Orthorhombic Ni3GeSi from first principles

The starting structure is that of Pt3Ge2 (Cmcm), with Pt replaced by Ni and half of the Ge replaced by Si in one ordered arrangement.

Method
VASP relaxed the cell in PBEsol, with PBE PAW potentials (Si, Ni, Ge_d), a 500 eV cutoff, Gaussian smearing of 0.1 eV. A copy was also relaxed with the machine-learned potential PET-OMat-S.

Computing times, on virtual CPUs of a shared server
Method | k-points | One run
PBEsol (VASP) | 11×11×5 | 3.5 min on 8 CPUs
LAK (VASP) | 11×11×5 | 13 min on 8 CPUs
PET-OMat-S | n/a | under 1 s on 1 CPU
One run is the wall time to compute the 10-atom cell from scratch, at fixed geometry with those k-points, plus any analysis of its bands, orbitals and charges, which differs between methods.

A machine-learned potential finds that this structure, once disturbed, distorts and gains at least 12 meV per atom. The density of states is a broadened average over interpolated bands, and can be 20% or more from the value at the Fermi level itself. The properties listed below are for a state with no moment on Ni. The k-mesh alone can make changes of about 3% in the density of states, so its trend here is hardly resolved.

Properties
Method | Formation energy (eV/atom) | Volume per atom (Å³) | Bulk modulus (GPa) | Density of states at E_F (states/eV per atom)
PBEsol | −0.424 | 12.17 | n/a | 0.40
PET-OMat-S | −0.357 | 12.52 | 161 | n/a

It has no band gap in PBEsol, and the states at the Fermi level are mainly Ni d.

Stability
At 0 K, PET-OMat-S finds it unstable, with imaginary vibration in a supercell of 80 atoms (down to 94i cm⁻¹).

Structure
The crystal is orthorhombic (Cmcm). Its primitive cell in fractional coordinates:
a, b, c = 5.707, 5.707, 6.848 Å; α, β, γ = 90°, 90°, 146.94°
Si 0.7544 0.2456 0.25
Si 0.2456 0.7544 0.75
Ni 0.9669 0.0331 0.25
Ni 0.0331 0.9669 0.75
Ni 0.1636 0.8364 0.4415
Ni 0.8364 0.1636 0.5585
Ni 0.8364 0.1636 0.9415
Ni 0.1636 0.8364 0.0585
Ge 0.5 0.5 0.5
Ge 0.5 0.5 0